Relaxed structures: Rn

The crystal structure of Rn was changed from fcc to bcc, hcp or R-3m. The composition was held, and the atoms and the lattice relaxed within each structure's symmetry.

Rn (Fm-3m), started as fcc, relaxed in BEEF-vdW (VASP):
{"group": "Fm-3m", "cell": {"a": 6.849}, "sites": [["Rn", "4a", 0, 0, 0]]}

Rn (Fm-3m), started as fcc, relaxed in r2SCAN+rVV10 (VASP):
{"group": "Fm-3m", "cell": {"a": 6.303}, "sites": [["Rn", "4a", 0, 0, 0]]}

Rn (Im-3m), relaxed in HSE06+D3 (VASP):
{"group": "Im-3m", "cell": {"a": 5.353}, "sites": [["Rn", "2a", 0, 0, 0]]}

Rn (Im-3m), relaxed in rVV10 (Quantum ESPRESSO):
{"group": "Im-3m", "cell": {"a": 4.928}, "sites": [["Rn", "2a", 0, 0, 0]]}

Rn (Im-3m), relaxed in r2SCAN+D3(BJ) (our DFT code):
{"group": "Im-3m", "cell": {"a": 5.138}, "sites": [["Rn", "2a", 0, 0, 0]]}

Rn (Im-3m), relaxed in LDA (VASP):
{"group": "Im-3m", "cell": {"a": 4.82}, "sites": [["Rn", "2a", 0, 0, 0]]}

Rn (Im-3m), relaxed in BEEF-vdW (VASP):
{"group": "Im-3m", "cell": {"a": 5.454}, "sites": [["Rn", "2a", 0, 0, 0]]}

Rn (Im-3m), relaxed in r2SCAN+rVV10 (VASP):
{"group": "Im-3m", "cell": {"a": 5.039}, "sites": [["Rn", "2a", 0, 0, 0]]}

Rn (P63/mmc), relaxed in HSE06+D3 (VASP):
{"group": "P6_3/mmc", "cell": {"a": 4.766, "c": 7.811}, "sites": [["Rn", "2c", "1/3", "2/3", 0.25]]}

Rn (P63/mmc), relaxed in rVV10 (Quantum ESPRESSO):
{"group": "P6_3/mmc", "cell": {"a": 4.364, "c": 7.127}, "sites": [["Rn", "2c", "1/3", "2/3", 0.25]]}

Rn (P63/mmc), relaxed in r2SCAN+D3(BJ) (our DFT code):
{"group": "P6_3/mmc", "cell": {"a": 4.541, "c": 7.415}, "sites": [["Rn", "2c", "1/3", "2/3", 0.25]]}

Rn (P63/mmc), relaxed in LDA (VASP):
{"group": "P6_3/mmc", "cell": {"a": 4.262, "c": 6.963}, "sites": [["Rn", "2c", "1/3", "2/3", 0.25]]}

Rn (P63/mmc), relaxed in BEEF-vdW (VASP):
{"group": "P6_3/mmc", "cell": {"a": 4.843, "c": 7.907}, "sites": [["Rn", "2c", "1/3", "2/3", 0.25]]}

Rn (P63/mmc), relaxed in r2SCAN+rVV10 (VASP):
{"group": "P6_3/mmc", "cell": {"a": 4.456, "c": 7.278}, "sites": [["Rn", "2c", "1/3", "2/3", 0.25]]}
